Relaxed structures: Ti2Pt3S5Se5

One point defect at a time was put into Ti2Pt3S5Se5: S vacancy (site 2 of 5); S vacancy (site 3 of 5); S-on-Ti antisite (next to 6 S). The perfect cell has 45 atoms. Its lattice was held, and the atoms relaxed.

Ti2Pt3S5Se5 (P3m1), relaxed in rVV10:
{"group": "P3m1", "cell": {"a": 3.644, "c": 27.375}, "sites": [["Pt", "1a", 0, 0, 0.411], ["Pt", "1a", 0, 0, 0.6029], ["Pt", "1a", 0, 0, 0.7966], ["S", "1b", "1/3", "2/3", 0.5571], ["S", "1b", "1/3", "2/3", 0.7517], ["S", "1b", "1/3", "2/3", 0.9397], ["S", "1c", "2/3", "1/3", 0.0378], ["S", "1c", "2/3", "1/3", 0.8418], ["Se", "1b", "1/3", "2/3", 0.1434], ["Se", "1b", "1/3", "2/3", 0.3592], ["Se", "1c", "2/3", "1/3", 0.2548], ["Se", "1c", "2/3", "1/3", 0.4623], ["Se", "1c", "2/3", "1/3", 0.6539], ["Ti", "1a", 0, 0, 0.1988], ["Ti", "1a", 0, 0, 0.989]]}

A neutral S vacancy (site 2 of 5) in Ti2Pt3S5Se5 (P3m1), 45-atom cell, relaxed in r2SCAN+D3(BJ):
{"group": "P31m", "cell": {"a": 6.189, "c": 27.671}, "sites": [["Pt", "3c", 0, 0.6658, 0.5863], ["Pt", "3c", 0, 0.6663, 0.2057], ["Pt", "3c", 0, 0.6702, 0.3967], ["S", "1a", 0, 0, 0.0602], ["S", "1a", 0, 0, 0.2498], ["S", "2b", "1/3", "2/3", 0.0601], ["S", "2b", "1/3", "2/3", 0.2494], ["S", "2b", "1/3", "2/3", 0.4413], ["S", "3c", 0, 0.3333, 0.1617], ["S", "3c", 0, 0.3333, 0.9633], ["Se", "1a", 0, 0, 0.6359], ["Se", "1a", 0, 0, 0.8551], ["Se", "2b", "1/3", "2/3", 0.6366], ["Se", "2b", "1/3", "2/3", 0.8551], ["Se", "3c", 0, 0.3272, 0.3489], ["Se", "3c", 0, 0.3306, 0.5363], ["Se", "3c", 0, 0.3333, 0.746], ["Ti", "3c", 0, 0.6666, 0.0116], ["Ti", "3c", 0, 0.6667, 0.8006]]}

A neutral S vacancy (site 2 of 5) in Ti2Pt3S5Se5 (P3m1), 45-atom cell, relaxed in rVV10:
{"group": "P31m", "cell": {"a": 6.312, "c": 27.375}, "sites": [["Pt", "3c", 0, 0.6654, 0.5869], ["Pt", "3c", 0, 0.6661, 0.2055], ["Pt", "3c", 0, 0.6705, 0.3965], ["S", "1a", 0, 0, 0.0612], ["S", "1a", 0, 0, 0.251], ["S", "2b", "1/3", "2/3", 0.0611], ["S", "2b", "1/3", "2/3", 0.2503], ["S", "2b", "1/3", "2/3", 0.4424], ["S", "3c", 0, 0.3331, 0.1602], ["S", "3c", 0, 0.3332, 0.9629], ["Se", "1a", 0, 0, 0.6379], ["Se", "1a", 0, 0, 0.8561], ["Se", "2b", "1/3", "2/3", 0.6388], ["Se", "2b", "1/3", "2/3", 0.8561], ["Se", "3c", 0, 0.3259, 0.3471], ["Se", "3c", 0, 0.3302, 0.5351], ["Se", "3c", 0, 0.3334, 0.7446], ["Ti", "3c", 0, 0.6664, 0.0118], ["Ti", "3c", 0, 0.6667, 0.8005]]}

A neutral S vacancy (site 3 of 5) in Ti2Pt3S5Se5 (P3m1), 45-atom cell, relaxed in r2SCAN+D3(BJ):
{"group": "P31m", "cell": {"a": 6.189, "c": 27.671}, "sites": [["Pt", "3c", 0, 0.6661, 0.3933], ["Pt", "3c", 0, 0.6666, 0.5875], ["Pt", "3c", 0, 0.6728, 0.2033], ["S", "1a", 0, 0, 0.063], ["S", "1a", 0, 0, 0.4374], ["S", "2b", "1/3", "2/3", 0.0623], ["S", "2b", "1/3", "2/3", 0.2473], ["S", "2b", "1/3", "2/3", 0.4379], ["S", "3c", 0, 0.3254, 0.1617], ["S", "3c", 0, 0.3327, 0.9657], ["Se", "1a", 0, 0, 0.6378], ["Se", "1a", 0, 0, 0.857], ["Se", "2b", "1/3", "2/3", 0.6378], ["Se", "2b", "1/3", "2/3", 0.857], ["Se", "3c", 0, 0.3307, 0.3437], ["Se", "3c", 0, 0.3332, 0.5377], ["Se", "3c", 0, "1/3", 0.7479], ["Ti", "3c", 0, 0.6654, 0.0138], ["Ti", "3c", 0, 0.6667, 0.8025]]}

A neutral S vacancy (site 3 of 5) in Ti2Pt3S5Se5 (P3m1), 45-atom cell, relaxed in rVV10:
{"group": "P31m", "cell": {"a": 6.312, "c": 27.375}, "sites": [["Pt", "3c", 0, 0.6658, 0.3941], ["Pt", "3c", 0, 0.6666, 0.5868], ["Pt", "3c", 0, 0.6736, 0.2041], ["S", "1a", 0, 0, 0.0641], ["S", "1a", 0, 0, 0.4393], ["S", "2b", "1/3", "2/3", 0.0632], ["S", "2b", "1/3", "2/3", 0.2492], ["S", "2b", "1/3", "2/3", 0.4401], ["S", "3c", 0, 0.3229, 0.1612], ["S", "3c", 0, 0.3324, 0.9652], ["Se", "1a", 0, 0, 0.6388], ["Se", "1a", 0, 0, 0.8575], ["Se", "2b", "1/3", "2/3", 0.6389], ["Se", "2b", "1/3", "2/3", 0.8575], ["Se", "3c", 0, 0.3303, 0.3428], ["Se", "3c", 0, 0.3333, 0.5355], ["Se", "3c", 0, 0.3334, 0.7459], ["Ti", "3c", 0, 0.664, 0.0139], ["Ti", "3c", 0, 0.6667, 0.8019]]}

A neutral S-on-Ti antisite (next to 6 S) in Ti2Pt3S5Se5 (P3m1), 45-atom cell, relaxed in r2SCAN+D3(BJ):
{"group": "P31m", "cell": {"a": 6.189, "c": 27.671}, "sites": [["Pt", "1a", 0, 0, 0.2046], ["Pt", "1a", 0, 0, 0.3978], ["Pt", "1a", 0, 0, 0.5885], ["Pt", "2b", "1/3", "2/3", 0.2042], ["Pt", "2b", "1/3", "2/3", 0.3978], ["Pt", "2b", "1/3", "2/3", 0.5885], ["S", "1a", 0, 0, 0.9943], ["S", "3c", 0, 0.3334, 0.4422], ["S", "3c", 0, 0.3341, 0.248], ["S", "3c", 0, 0.3572, 0.0621], ["S", "3c", 0, 0.6677, 0.1604], ["S", "3c", 0, 0.6867, 0.9618], ["Se", "3c", 0, 0.3334, 0.6387], ["Se", "3c", 0, 0.3343, 0.8536], ["Se", "3c", 0, 0.6667, 0.5389], ["Se", "3c", 0, 0.6668, 0.3485], ["Se", "3c", 0, 0.6671, 0.7448], ["Ti", "1a", 0, 0, 0.7992], ["Ti", "2b", "1/3", "2/3", 0.0199], ["Ti", "2b", "1/3", "2/3", 0.7991]]}

A neutral S-on-Ti antisite (next to 6 S) in Ti2Pt3S5Se5 (P3m1), 45-atom cell, relaxed in rVV10:
{"group": "P31m", "cell": {"a": 6.312, "c": 27.375}, "sites": [["Pt", "1a", 0, 0, 0.2055], ["Pt", "1a", 0, 0, 0.3974], ["Pt", "1a", 0, 0, 0.588], ["Pt", "2b", "1/3", "2/3", 0.205], ["Pt", "2b", "1/3", "2/3", 0.3974], ["Pt", "2b", "1/3", "2/3", 0.588], ["S", "1a", 0, 0, 0.9936], ["S", "3c", 0, 0.3334, 0.4432], ["S", "3c", 0, 0.3343, 0.25], ["S", "3c", 0, 0.3615, 0.0633], ["S", "3c", 0, 0.668, 0.1599], ["S", "3c", 0, 0.6841, 0.9608], ["Se", "3c", 0, 0.3334, 0.6398], ["Se", "3c", 0, 0.3345, 0.8549], ["Se", "3c", 0, 0.6667, 0.5367], ["Se", "3c", 0, 0.6668, 0.3465], ["Se", "3c", 0, 0.6671, 0.7435], ["Ti", "1a", 0, 0, 0.7992], ["Ti", "2b", "1/3", "2/3", 0.0203], ["Ti", "2b", "1/3", "2/3", 0.7995]]}
